Ba2Sr3Ca4 (C2/m)

The starting structure is a calculated one from the Alexandria database (agm003337103).

We optimised the atoms and lattice with plane-wave r2SCAN in our DFT code, keeping the symmetry. We then ran the hybrid HSE06 (our DFT code) and the hybrid HISS+SOC (our DFT code) on the result. For comparison we relaxed it with PBEsol (our DFT code).

Computing times, on virtual CPUs of a shared AMD EPYC server
Method | k-points | One run
r2SCAN (our DFT code) | 6×6×4 | 2.5 min on 1 CPU
r2SCAN (VASP) | 6×6×4 | not given
PBEsol (our DFT code) | 6×6×4 | 79 s on 1 CPU
r2SCAN+SOC (our DFT code) | 6×6×4 | 3 min on 4 CPUs
HSE06 (our DFT code) | 6×6×4 | 1.7 min on 8 CPUs
HISS+SOC (our DFT code) | 6×6×4 | 4.7 min on 16 CPUs
One run is the wall time to compute the 9-atom cell from scratch, at fixed geometry with those k-points, plus any analysis of its bands, orbitals and charges, which differs between methods.

HSE06 tends to make a metal's bands too wide and its moments too large, so a GGA is often nearer to measurement. HISS+SOC tends to make a metal's bands too wide and its moments too large, so a GGA is often nearer to measurement. HISS is a doubly range-separated hybrid on PBE, with exact exchange only at middle range. The density of states is a broadened average over interpolated bands, and can be 20% or more from the value at the Fermi level itself.

The crystal is monoclinic (C2/m). Its primitive cell in extended XYZ format, in Å:
9
Lattice="9.0415 -2.9399 -0.0286 9.0415 2.9399 -0.0286 -2.9771 0 8.8565" pbc="T T T"
Ca 2.988 0 3.082
Ca 12.117 0 5.717
Ca 6 0 5.786
Ca 9.106 0 3.014
Sr 0 0 0
Sr 0.027 0 5.786
Sr 15.079 0 3.013
Ba 3.099 0 8.786
Ba 12.007 0 0.013

Formation energy (eV/atom): r2SCAN gives 0.027, PBEsol gives 0.023
Volume per atom (Å³): r2SCAN gives 52.26, PBEsol gives 48.20
Density of states at E_F (states/eV per atom): r2SCAN gives 1.25, HSE06 gives 1.07, PBEsol gives 1.34, HISS+SOC gives 1.06
Highest phonon at Γ (cm⁻¹): PBEsol gives 131

It has no band gap in r2SCAN. It has none in HSE06 or HISS+SOC either.

At 0 K, PBEsol finds no imaginary vibration at the zone centre. In r2SCAN it is unstable against its elements.